Relaxed structures: InFeIr2

The In and Fe atoms of InFeIr2 were arranged in different patterns on the sites that they share. All patterns used one cell of 16 atoms with 8 of these sites, and the atoms and the lattice relaxed.

InFeIr2 (P4/mmm), P4/mmm order with 67% unlike pairs, spin-polarized, relaxed in PBEsol (VASP):
{"group": "P4/mmm", "cell": {"a": 4.364, "c": 3.139}, "sites": [["Fe", "1c", 0.5, 0.5, 0], ["In", "1a", 0, 0, 0], ["Ir", "2e", 0, 0.5, 0.5]]}

InFeIr2 (P4/mmm), P4/mmm order with 33% unlike pairs, spin-polarized, relaxed in PBEsol (VASP):
{"group": "P4/mmm", "cell": {"a": 2.862, "c": 7.163}, "sites": [["Fe", "1b", 0, 0, 0.5], ["In", "1a", 0, 0, 0], ["Ir", "2h", 0.5, 0.5, 0.2813]]}
